Relaxed structures: Nb2V2C3

Films of Nb2V2C3 with (001) faces were cut to different thicknesses. Each has the bulk's composition, and bare surfaces. Indices refer to the conventional cell of the ordered crystal (C2/m). The in-plane lattice was held at the bulk's, and all atoms relaxed.

The (001) surface of Nb2V2C3 (C2/m), 5.0 Å film, relaxed in r2SCAN:
7
Lattice="5.4162 0.0023 0 -0.8732 2.9467 0 0 0 16.4876" pbc="T T F"
V 2.397 0.71 6.624
C 3.143 2.534 6.838
Nb -0.408 1.482 7.525
C 1.398 0.414 8.244
Nb 2.332 2.294 8.962
C 4.197 1.244 9.65
V 0.4 0.119 9.864

The (001) surface of Nb2V2C3 (C2/m), 5.0 Å film, relaxed in PBEsol:
7
Lattice="5.3706 0.0002 0 -0.867 2.9257 0 0 0 16.4876" pbc="T T F"
V 2.376 0.704 6.62
C 3.121 2.516 6.84
Nb -0.406 1.471 7.542
C 1.387 0.411 8.244
Nb 2.312 2.277 8.945
C 4.155 1.231 9.648
V 0.397 0.118 9.867

The (001) surface of Nb2V2C3 (C2/m), 10.0 Å film, relaxed in r2SCAN:
14
Lattice="5.4162 0.0023 0 -0.8732 2.9467 0 0 0 21.4659" pbc="T T F"
V 2.336 0.692 6.619
C 3.075 2.514 6.87
Nb 4.918 1.457 7.555
C 1.369 0.406 8.223
Nb 2.257 2.272 9.059
C 4.18 1.239 9.526
V 0.401 0.119 9.967
V 3.794 1.124 11.499
C 0.015 0.004 11.94
Nb 1.065 1.918 12.407
C 2.826 0.838 13.243
Nb 3.821 2.735 13.911
C 0.247 1.676 14.596
V 1.859 0.551 14.847

The (001) surface of Nb2V2C3 (C2/m), 10.0 Å film, relaxed in PBEsol:
14
Lattice="5.3706 0.0002 0 -0.867 2.9257 0 0 0 21.4659" pbc="T T F"
V 2.326 0.689 6.625
C 3.063 2.499 6.88
Nb 4.893 1.45 7.573
C 1.365 0.404 8.238
Nb 2.257 2.26 9.039
C 4.153 1.231 9.53
V 0.408 0.121 9.975
V 3.751 1.112 11.49
C 0.007 0.002 11.935
Nb 1.036 1.898 12.427
C 2.795 0.828 13.228
Nb 3.77 2.709 13.893
C 0.229 1.659 14.586
V 1.834 0.543 14.841

The (001) surface of Nb2V2C3 (C2/m), 14.9 Å film, relaxed in r2SCAN:
21
Lattice="5.4162 0.0023 0 -0.8732 2.9467 0 0 0 26.4443" pbc="T T F"
V 2.297 0.681 6.597
C 3.037 2.503 6.877
Nb 4.899 1.452 7.543
C 1.346 0.399 8.219
Nb 2.242 2.267 9.036
C 4.153 1.231 9.512
V 0.372 0.11 9.963
V 3.767 1.116 11.492
C 4.511 2.94 11.94
Nb 1 1.899 12.495
C 2.797 0.829 13.222
Nb 3.721 2.705 13.949
C 0.21 1.665 14.504
V 1.827 0.542 14.952
V -0.194 1.545 16.482
C 1.441 0.427 16.932
Nb 2.479 2.337 17.408
C 4.248 1.259 18.225
Nb 0.695 0.206 18.902
C 1.684 2.102 19.568
V 3.297 0.977 19.848

The (001) surface of Nb2V2C3 (C2/m), 14.9 Å film, relaxed in PBEsol:
21
Lattice="5.3706 0.0002 0 -0.867 2.9257 0 0 0 26.4443" pbc="T T F"
V 2.307 0.684 6.614
C 3.046 2.494 6.896
Nb 4.893 1.45 7.572
C 1.36 0.403 8.244
Nb 2.258 2.26 9.028
C 4.143 1.228 9.528
V 0.397 0.118 9.981
V 3.736 1.107 11.492
C 4.476 2.918 11.946
Nb 0.987 1.884 12.506
C 2.773 0.822 13.222
Nb 3.692 2.685 13.938
C 0.203 1.651 14.499
V 1.811 0.537 14.953
V -0.222 1.526 16.464
C 1.403 0.416 16.916
Nb 2.422 2.309 17.416
C 4.186 1.241 18.201
Nb 0.653 0.193 18.872
C 1.634 2.075 19.548
V 3.24 0.96 19.83
